Relaxed structures: BaZrAs2O8

In BaZrAs2O8, one As atom in 6 was replaced by Sn, Sb or Bi. All runs used one cell of 36 atoms, in which the atoms and the lattice relaxed.

Sn substituting for As in BaZrAs2O8 (P-3), 1 in 6, spin-polarized, relaxed in r2SCAN:
36
Lattice="2.7215 -4.6404 7.5448 5.4452 -0.0474 -7.5759 2.73 4.7498 7.6112" pbc="T T T"
Zr 5.399 -0.027 -3.842
O 6.619 1.102 -2.598
O 5.812 -1.583 -2.495
O 3.865 0.468 -2.506
O 7.983 1.382 -0.253
Ba 5.266 0.161 0.004
Ba 8.046 4.382 0.059
O 2.675 -1.619 0.257
O 5.447 3.164 0.411
Sn 8.21 -1.469 1.842
As 2.715 -1.556 1.916
As 5.442 3.163 2.077
O 7.73 -3.295 2.243
O 4.224 -1.009 2.438
O 6.859 -0.213 2.386
O 1.515 -0.507 2.465
O 4.834 1.698 2.634
O 7.031 3.384 2.605
Zr 5.44 0.065 3.772
O 5.792 -1.575 4.971
O 9.32 0.484 5.009
O 3.893 0.473 5.134
O 6.661 1.125 5.116
O 3.879 -3.597 5.217
O 3.066 3.099 5.226
As 5.426 -3.085 5.642
As 8.21 1.602 5.638
As 2.683 1.502 5.65
O 5.561 -2.986 7.293
O 8.274 1.541 7.295
O 2.873 -1.041 7.453
Ba 5.709 0.091 7.592
O 4.558 -1.052 10.016
O 5.155 1.65 10.139
O 7.209 -0.219 10.212
Zr 5.502 0.046 11.396

Sn substituting for As in BaZrAs2O8 (P-3), 1 in 6, spin-polarized, relaxed in PBEsol:
36
Lattice="2.7567 -4.6545 7.4491 5.5229 -0.0911 -7.5093 2.7351 4.7993 7.5471" pbc="T T T"
Zr 5.475 -0.027 -3.883
O 6.84 1.003 -2.774
O 5.865 -1.575 -2.525
O 3.992 0.538 -2.545
O 7.899 1.213 -0.237
O 2.976 1.529 -0.198
Ba 5.227 -0.044 0.018
Ba 7.936 4.53 0.05
O 2.916 -1.755 0.233
Sn 8.332 -1.453 1.748
As 2.711 -1.608 1.883
As 5.466 3.172 2.025
O 7.872 -3.31 2.117
O 1.398 -0.604 2.251
O 6.842 -0.366 2.333
O 4.942 1.644 2.516
O 7.058 3.451 2.548
O 4.132 -0.96 2.558
Zr 5.494 0.048 3.741
O 5.797 -1.542 5.007
O 9.483 0.544 5.007
O 6.786 1.091 5.031
O 3.988 -3.667 5.169
O 4.075 0.647 5.178
O 2.991 3.168 5.332
As 5.535 -3.119 5.597
As 2.703 1.511 5.611
As 8.311 1.649 5.561
O 8.383 1.652 7.233
O 3.098 -0.891 7.359
Ba 5.79 0.133 7.512
O 8.214 -1.355 7.804
O 4.559 -1.049 10.019
O 7.219 -0.284 10.138
O 5.176 1.637 10.057
Zr 5.552 0.057 11.319

Sn substituting for As in BaZrAs2O8 (P-3), 1 in 6, spin-polarized, relaxed in r2SCAN+D3(BJ):
36
Lattice="2.6783 -4.5791 7.5337 5.3721 -0.0412 -7.5662 2.6878 4.6782 7.5941" pbc="T T T"
Zr 5.314 -0.015 -3.838
O 6.474 1.152 -2.556
O 5.815 -1.561 -2.522
O 3.772 0.399 -2.482
O 7.921 1.354 -0.244
Ba 5.193 0.111 -0.005
Ba 7.97 4.355 0.047
O 2.652 -1.585 0.267
O 5.368 3.103 0.392
Sn 8.09 -1.438 1.819
As 2.678 -1.537 1.929
As 5.366 3.112 2.057
O 7.552 -3.241 2.243
O 6.804 -0.131 2.393
O 4.218 -1.089 2.452
O 1.541 -0.418 2.472
O 4.702 1.678 2.634
O 6.96 3.288 2.589
Zr 5.372 0.068 3.768
O 5.8 -1.545 4.994
O 9.144 0.396 4.991
O 3.788 0.387 5.098
O 6.525 1.177 5.131
O 3.775 -3.469 5.166
O 3.093 3.049 5.22
As 5.333 -3.038 5.635
As 2.642 1.471 5.644
As 8.105 1.578 5.618
O 5.409 -2.97 7.292
O 8.193 1.548 7.277
O 2.764 -1.023 7.423
Ba 5.608 0.093 7.569
O 4.528 -1.108 9.971
O 4.976 1.61 10.106
O 7.133 -0.171 10.175
Zr 5.419 0.023 11.36

Sb substituting for As in BaZrAs2O8 (P-3), 1 in 6, relaxed in r2SCAN:
{"group": "R3", "cell": {"a": 9.364, "c": 22.924}, "sites": [["As", "3a", 0, 0, 0.5826], ["As", "3a", 0, 0, 0.9105], ["As", "9b", 0.0008, 0.6654, 0.7511], ["Ba", "9b", 0.0245, 0.3458, 0.667], ["O", "3a", 0, 0, 0.3337], ["O", "3a", 0, 0, 0.6548], ["O", "3a", 0, 0, 0.983], ["O", "9b", 0.0161, 0.6669, 0.6791], ["O", "9b", 0.0462, 0.5235, 0.106], ["O", "9b", 0.0469, 0.5257, 0.4434], ["O", "9b", 0.0469, 0.5257, 0.779], ["O", "9b", 0.1814, 0.4555, 0.8923], ["O", "9b", 0.1865, 0.0419, 0.5571], ["O", "9b", 0.1936, 0.0683, 0.8861], ["Sb", "3a", 0, 0, 0.2536], ["Zr", "9b", 0.0054, 0.3343, 0.4995]]}

Sb substituting for As in BaZrAs2O8 (P-3), 1 in 6, relaxed in PBEsol:
{"group": "R3", "cell": {"a": 9.451, "c": 22.538}, "sites": [["As", "3a", 0, 0, 0.5846], ["As", "3a", 0, 0, 0.9111], ["As", "9b", 0.0001, 0.6656, 0.7495], ["Ba", "9b", 0.0321, 0.3522, 0.6666], ["O", "3a", 0, 0, 0.3377], ["O", "3a", 0, 0, 0.6583], ["O", "3a", 0, 0, 0.9853], ["O", "9b", 0.0212, 0.6671, 0.6761], ["O", "9b", 0.0366, 0.5162, 0.1038], ["O", "9b", 0.0368, 0.5205, 0.7787], ["O", "9b", 0.0382, 0.5209, 0.4432], ["O", "9b", 0.176, 0.459, 0.8936], ["O", "9b", 0.1818, 0.0304, 0.5581], ["O", "9b", 0.192, 0.0624, 0.8867], ["Sb", "3a", 0, 0, 0.2561], ["Zr", "9b", 0.0045, 0.3335, 0.4993]]}

Sb substituting for As in BaZrAs2O8 (P-3), 1 in 6, relaxed in r2SCAN+D3(BJ):
{"group": "R3", "cell": {"a": 9.222, "c": 22.932}, "sites": [["As", "3a", 0, 0, 0.2443], ["As", "3a", 0, 0, 0.9155], ["As", "9b", 0.0008, 0.665, 0.0846], ["Ba", "9b", 0.0194, 0.3415, 0.0006], ["O", "3a", 0, 0, 0.3167], ["O", "3a", 0, 0, 0.6663], ["O", "3a", 0, 0, 0.9877], ["O", "9b", 0.0004, 0.6787, 0.3458], ["O", "9b", 0.0576, 0.5308, 0.7761], ["O", "9b", 0.0578, 0.5301, 0.4405], ["O", "9b", 0.0585, 0.5309, 0.112], ["O", "9b", 0.1871, 0.4499, 0.2253], ["O", "9b", 0.193, 0.0544, 0.8904], ["O", "9b", 0.1976, 0.0768, 0.2197], ["Sb", "3a", 0, 0, 0.5862], ["Zr", "9b", 0.0058, 0.3349, 0.8329]]}

Bi substituting for As in BaZrAs2O8 (P-3), 1 in 6, relaxed in r2SCAN:
{"group": "R3", "cell": {"a": 9.423, "c": 22.926}, "sites": [["As", "3a", 0, 0, 0.5826], ["As", "3a", 0, 0, 0.9076], ["As", "9b", 0.001, 0.6645, 0.7513], ["Ba", "9b", 0.036, 0.3522, 0.6665], ["Bi", "3a", 0, 0, 0.2562], ["O", "3a", 0, 0, 0.3408], ["O", "3a", 0, 0, 0.6548], ["O", "3a", 0, 0, 0.9802], ["O", "9b", 0.0044, 0.692, 0.0129], ["O", "9b", 0.0424, 0.5213, 0.1044], ["O", "9b", 0.0434, 0.5239, 0.4426], ["O", "9b", 0.044, 0.5256, 0.7812], ["O", "9b", 0.1744, 0.4414, 0.8939], ["O", "9b", 0.1831, 0.0346, 0.5572], ["O", "9b", 0.1935, 0.0745, 0.8836], ["Zr", "9b", 0.0076, 0.3349, 0.499]]}

Bi substituting for As in BaZrAs2O8 (P-3), 1 in 6, relaxed in PBEsol:
{"group": "R3", "cell": {"a": 9.506, "c": 22.571}, "sites": [["As", "3a", 0, 0, 0.2413], ["As", "3a", 0, 0, 0.9176], ["As", "9b", 0.0003, 0.6647, 0.0832], ["Ba", "9b", 0.043, 0.358, 0.9992], ["Bi", "3a", 0, 0, 0.5917], ["O", "3a", 0, 0, 0.3156], ["O", "3a", 0, 0, 0.6777], ["O", "3a", 0, 0, 0.9912], ["O", "9b", 0.0047, 0.6967, 0.3436], ["O", "9b", 0.033, 0.5142, 0.4355], ["O", "9b", 0.0339, 0.5207, 0.1145], ["O", "9b", 0.0352, 0.5193, 0.7759], ["O", "9b", 0.1691, 0.4446, 0.2286], ["O", "9b", 0.178, 0.0227, 0.8913], ["O", "9b", 0.1925, 0.0694, 0.2175], ["Zr", "9b", 0.0067, 0.334, 0.8322]]}

Bi substituting for As in BaZrAs2O8 (P-3), 1 in 6, relaxed in r2SCAN+D3(BJ):
{"group": "R3", "cell": {"a": 9.288, "c": 22.898}, "sites": [["As", "3a", 0, 0, 0.249], ["As", "3a", 0, 0, 0.575], ["As", "9b", 0.0008, 0.6641, 0.4179], ["Ba", "9b", 0.0308, 0.3476, 0.3335], ["Bi", "3a", 0, 0, 0.9224], ["O", "3a", 0, 0, 0.0071], ["O", "3a", 0, 0, 0.3213], ["O", "3a", 0, 0, 0.6476], ["O", "9b", 0.0041, 0.6871, 0.6792], ["O", "9b", 0.0533, 0.5286, 0.1087], ["O", "9b", 0.0533, 0.5274, 0.7723], ["O", "9b", 0.055, 0.5303, 0.447], ["O", "9b", 0.1797, 0.4365, 0.5603], ["O", "9b", 0.1897, 0.0471, 0.2239], ["O", "9b", 0.197, 0.0814, 0.5507], ["Zr", "9b", 0.0076, 0.3356, 0.1658]]}
